Relaxed structures: Ba2LiInO4

In Ba2LiInO4, every In atom was replaced by Al, Sc, Ga or Sb. Each began in the structure of Ba2LiInO4, and the atoms and the lattice relaxed within its symmetry.

Ba2LiGaO4 (P4/mmm), held on the lattice of Ba2LiInO4, relaxed in PBEsol (VASP):
{"group": "P4/mmm", "cell": {"a": 4.175, "c": 8.131}, "sites": [["Ba", "2h", 0.5, 0.5, 0.2175], ["Ga", "1a", 0, 0, 0], ["Li", "1b", 0, 0, 0.5], ["O", "2f", 0, 0.5, 0], ["O", "2g", 0, 0, 0.2701]]}
